Relaxed structures: WMoSe4

In a sheet of WMoSe4, every Se atom was replaced by S or Te. Each began in the structure of WMoSe4, and the atoms and the in-plane lattice relaxed within its symmetry.

A sheet of WMoS4, held on the lattice of WMoSe4, relaxed in PBE:
6
Lattice="3.3211 0 0 0 5.753 0 0 0 16.3587" pbc="T T F"
S 0 0.473 6.657
S 1.661 3.363 6.655
Mo 0 2.405 8.179
W 1.661 5.265 8.179
S 0 0.473 9.702
S 1.661 3.363 9.704
